Relaxed structures: Fe2PtPd

In Fe2PtPd, the spins of the Fe atoms were started parallel, alternating in sign from one plane of Fe to the next, or absent. The atoms, the lattice and the sizes of the moments relaxed in each state.

Fe2PtPd (P4/mmm), spins ferromagnetic, relaxed in PBE (VASP):
{"group": "P4/mmm", "cell": {"a": 2.719, "c": 7.529}, "sites": [["Fe", "2g", 0, 0, 0.2504], ["Pd", "1c", 0.5, 0.5, 0], ["Pt", "1d", 0.5, 0.5, 0.5]]}

Fe2PtPd (P4/mmm), spins alternating (001) planes, relaxed in PBE (VASP):
{"group": "P4/mmm", "cell": {"a": 2.752, "c": 7.345}, "sites": [["Fe", "2g", 0, 0, 0.2504], ["Pd", "1c", 0.5, 0.5, 0], ["Pt", "1d", 0.5, 0.5, 0.5]]}

Fe2PtPd (started in P4/mmm), spins alternating (100) planes, relaxed in PBE (VASP):
{"group": "Pmmm", "cell": {"a": 2.728, "b": 2.755, "c": 7.387}, "sites": [["Fe", "2q", 0, 0, 0.2506], ["Pd", "1f", 0.5, 0.5, 0], ["Pt", "1h", 0.5, 0.5, 0.5]]}

Fe2PtPd (P4/mmm), spins alternating (110) planes, relaxed in PBE (VASP):
{"group": "P4/mmm", "cell": {"a": 2.804, "c": 7.095}, "sites": [["Fe", "2g", 0, 0, 0.2511], ["Pd", "1c", 0.5, 0.5, 0], ["Pt", "1d", 0.5, 0.5, 0.5]]}

Fe2PtPd (P4/mmm), no spin, relaxed in PBE (VASP):
{"group": "P4/mmm", "cell": {"a": 2.652, "c": 7.355}, "sites": [["Fe", "2g", 0, 0, 0.2512], ["Pd", "1c", 0.5, 0.5, 0], ["Pt", "1d", 0.5, 0.5, 0.5]]}
